Relaxed structures: TiTaW2

In TiTaW2, every Ti atom was replaced by Nb or Mo. Each began in the structure of TiTaW2, and the atoms and the lattice relaxed within its symmetry.

TiTaW2 (P4/mmm), relaxed in PW91 (Quantum ESPRESSO):
{"group": "P4/mmm", "cell": {"a": 4.543, "c": 3.208}, "sites": [["Ta", "1c", 0.5, 0.5, 0], ["Ti", "1a", 0, 0, 0], ["W", "2e", 0, 0.5, 0.5]]}

TiTaW2 (P4/mmm), relaxed in MS2 (VASP):
{"group": "P4/mmm", "cell": {"a": 4.489, "c": 3.179}, "sites": [["Ta", "1c", 0.5, 0.5, 0], ["Ti", "1a", 0, 0, 0], ["W", "2e", 0, 0.5, 0.5]]}

TiTaW2 (P4/mmm), relaxed in LDA (SIESTA):
{"group": "P4/mmm", "cell": {"a": 4.469, "c": 3.15}, "sites": [["Ta", "1c", 0.5, 0.5, 0], ["Ti", "1a", 0, 0, 0], ["W", "2e", 0, 0.5, 0.5]]}

NbTaW2 (P4/mmm), relaxed in PW91 (Quantum ESPRESSO):
{"group": "P4/mmm", "cell": {"a": 4.582, "c": 3.235}, "sites": [["Nb", "1a", 0, 0, 0], ["Ta", "1c", 0.5, 0.5, 0], ["W", "2e", 0, 0.5, 0.5]]}

NbTaW2 (P4/mmm), relaxed in MS2 (VASP):
{"group": "P4/mmm", "cell": {"a": 4.539, "c": 3.204}, "sites": [["Nb", "1a", 0, 0, 0], ["Ta", "1c", 0.5, 0.5, 0], ["W", "2e", 0, 0.5, 0.5]]}

MoTaW2 (P4/mmm), relaxed in PW91 (Quantum ESPRESSO):
{"group": "P4/mmm", "cell": {"a": 4.53, "c": 3.207}, "sites": [["Mo", "1a", 0, 0, 0], ["Ta", "1c", 0.5, 0.5, 0], ["W", "2e", 0, 0.5, 0.5]]}

MoTaW2 (P4/mmm), relaxed in MS2 (VASP):
{"group": "P4/mmm", "cell": {"a": 4.484, "c": 3.173}, "sites": [["Mo", "1a", 0, 0, 0], ["Ta", "1c", 0.5, 0.5, 0], ["W", "2e", 0, 0.5, 0.5]]}

MoTaW2 (P4/mmm), relaxed in LDA (SIESTA):
{"group": "P4/mmm", "cell": {"a": 4.463, "c": 3.159}, "sites": [["Mo", "1a", 0, 0, 0], ["Ta", "1c", 0.5, 0.5, 0], ["W", "2e", 0, 0.5, 0.5]]}

MoTaW2 (P4/mmm), held on the lattice of TiTaW2, relaxed in PBEsol (VASP):
{"group": "P4/mmm", "cell": {"a": 4.499, "c": 3.176}, "sites": [["Mo", "1a", 0, 0, 0], ["Ta", "1c", 0.5, 0.5, 0], ["W", "2e", 0, 0.5, 0.5]]}

MoTaW2 (P4/mmm), held on the lattice of TiTaW2, relaxed in PW91 (Quantum ESPRESSO):
{"group": "P4/mmm", "cell": {"a": 4.543, "c": 3.208}, "sites": [["Mo", "1a", 0, 0, 0], ["Ta", "1c", 0.5, 0.5, 0], ["W", "2e", 0, 0.5, 0.5]]}

MoTaW2 (P4/mmm), held on the lattice of TiTaW2, relaxed in MS2 (VASP):
{"group": "P4/mmm", "cell": {"a": 4.49, "c": 3.178}, "sites": [["Mo", "1a", 0, 0, 0], ["Ta", "1c", 0.5, 0.5, 0], ["W", "2e", 0, 0.5, 0.5]]}
